Relaxed structures: Cd3ZnTe2Se2

A uniaxial stress strained Cd3ZnTe2Se2 along [010]. Positive strain is tensile. Indices refer to the conventional cell of the ordered crystal (Cmm2). On the tetragonal axes of the simpler crystal in which Zn and Cd aren't told apart, [010] is of the type <100>. The atoms and the rest of the lattice relaxed, so that the only stress is the imposed one.

Cd3ZnTe2Se2 (Cmm2), -0.75% uniaxial strain along [010], relaxed in LDA (VASP):
{"group": "Cmm2", "cell": {"a": 8.626, "b": 8.628, "c": 6.131}, "sites": [["Cd", "2b", 0, 0.5, 0.9852], ["Cd", "4c", 0.25, 0.25, 0.5176], ["Se", "4e", 0, 0.2385, 0.7613], ["Te", "4d", 0.2384, 0, 0.2386], ["Zn", "2a", 0, 0, 0.9797]]}

Cd3ZnTe2Se2 (Cmm2), +0.75% uniaxial strain along [010], relaxed in LDA (VASP):
{"group": "Cmm2", "cell": {"a": 8.628, "b": 8.756, "c": 6.066}, "sites": [["Cd", "2b", 0, 0.5, 0.0137], ["Cd", "4c", 0.25, 0.25, 0.4805], ["Se", "4d", 0.2384, 0, 0.2402], ["Te", "4e", 0, 0.2387, 0.763], ["Zn", "2a", 0, 0, 0.0188]]}

Cd3ZnTe2Se2 (Cmm2), +1.5% uniaxial strain along [010], relaxed in LDA (VASP):
{"group": "Cmm2", "cell": {"a": 8.628, "b": 8.822, "c": 6.034}, "sites": [["Cd", "2b", 0, 0.5, 0.0122], ["Cd", "4c", 0.25, 0.25, 0.4797], ["Se", "4d", 0.2386, 0, 0.2409], ["Te", "4e", 0, 0.2385, 0.7638], ["Zn", "2a", 0, 0, 0.019]]}

Cd3ZnTe2Se2 (Cmm2), +1.5% uniaxial strain along [010], other dimensions held, relaxed in LDA (VASP):
{"group": "Cmm2", "cell": {"a": 8.628, "b": 8.822, "c": 6.098}, "sites": [["Cd", "2b", 0, 0.5, 0.0121], ["Cd", "4c", 0.25, 0.25, 0.4799], ["Se", "4d", 0.2386, 0, 0.241], ["Te", "4e", 0, 0.2386, 0.7637], ["Zn", "2a", 0, 0, 0.0188]]}
